Relaxed structures: ZnGeP2

In ZnGeP2, one Zn atom in 10 was replaced by Cu or Ag. All runs used one cell of 40 atoms, in which the atoms and the lattice relaxed.

Cu substituting for Zn in ZnGeP2 (I-42d), 1 in 10, relaxed in r2SCAN:
{"group": "I-4", "cell": {"a": 12.154, "c": 10.695}, "sites": [["Cu", "2b", 0, 0, 0.5], ["Ge", "2a", 0, 0, 0], ["Ge", "2c", 0, 0.5, 0.25], ["Ge", "8g", 0.1, 0.7013, 0.4988], ["Ge", "8g", 0.1002, 0.1981, 0.7481], ["P", "8g", 0.0484, 0.8509, 0.8744], ["P", "8g", 0.0488, 0.3482, 0.6248], ["P", "8g", 0.0497, 0.8542, 0.3803], ["P", "8g", 0.0507, 0.3509, 0.1257], ["P", "8g", 0.2484, 0.2505, 0.8748], ["Zn", "2d", 0, 0.5, 0.75], ["Zn", "8g", 0.0988, 0.1992, 0.2522], ["Zn", "8g", 0.1, 0.6999, 0.9997]]}

Cu substituting for Zn in ZnGeP2 (I-42d), 1 in 10, relaxed in PBEsol:
{"group": "I-4", "cell": {"a": 12.1, "c": 10.677}, "sites": [["Cu", "2b", 0, 0, 0.5], ["Ge", "2a", 0, 0, 0], ["Ge", "2c", 0, 0.5, 0.25], ["Ge", "8g", 0.0999, 0.7016, 0.4986], ["Ge", "8g", 0.1004, 0.1979, 0.7482], ["P", "8g", 0.0484, 0.8552, 0.3802], ["P", "8g", 0.0493, 0.3491, 0.6249], ["P", "8g", 0.0495, 0.8504, 0.8743], ["P", "8g", 0.0503, 0.3499, 0.1255], ["P", "8g", 0.2495, 0.2501, 0.8749], ["Zn", "2d", 0, 0.5, 0.75], ["Zn", "8g", 0.0986, 0.1993, 0.2521], ["Zn", "8g", 0.1, 0.6998, 0.9996]]}

Ag substituting for Zn in ZnGeP2 (I-42d), 1 in 10, relaxed in r2SCAN:
{"group": "I-4", "cell": {"a": 12.233, "c": 10.696}, "sites": [["Ag", "2b", 0, 0, 0.5], ["Ge", "2a", 0, 0, 0], ["Ge", "2c", 0, 0.5, 0.25], ["Ge", "8g", 0.0997, 0.6971, 0.4983], ["Ge", "8g", 0.1013, 0.1999, 0.7496], ["P", "8g", 0.0476, 0.3505, 0.1251], ["P", "8g", 0.0476, 0.8513, 0.8741], ["P", "8g", 0.0497, 0.3485, 0.6248], ["P", "8g", 0.053, 0.8439, 0.3731], ["P", "8g", 0.2474, 0.7478, 0.6238], ["Zn", "2d", 0, 0.5, 0.75], ["Zn", "8g", 0.1006, 0.1999, 0.2503], ["Zn", "8g", 0.1018, 0.7012, 0.9992]]}

Ag substituting for Zn in ZnGeP2 (I-42d), 1 in 10, relaxed in PBEsol:
{"group": "I-4", "cell": {"a": 12.174, "c": 10.68}, "sites": [["Ag", "2b", 0, 0, 0.5], ["Ge", "2a", 0, 0, 0], ["Ge", "2c", 0, 0.5, 0.25], ["Ge", "8g", 0.0994, 0.6975, 0.4981], ["Ge", "8g", 0.1014, 0.1997, 0.7498], ["P", "8g", 0.0472, 0.3496, 0.1249], ["P", "8g", 0.0487, 0.8507, 0.8742], ["P", "8g", 0.0502, 0.3494, 0.6249], ["P", "8g", 0.0515, 0.8452, 0.3731], ["P", "8g", 0.2477, 0.749, 0.6236], ["Zn", "2d", 0, 0.5, 0.75], ["Zn", "8g", 0.1007, 0.2001, 0.2501], ["Zn", "8g", 0.1019, 0.7012, 0.9992]]}
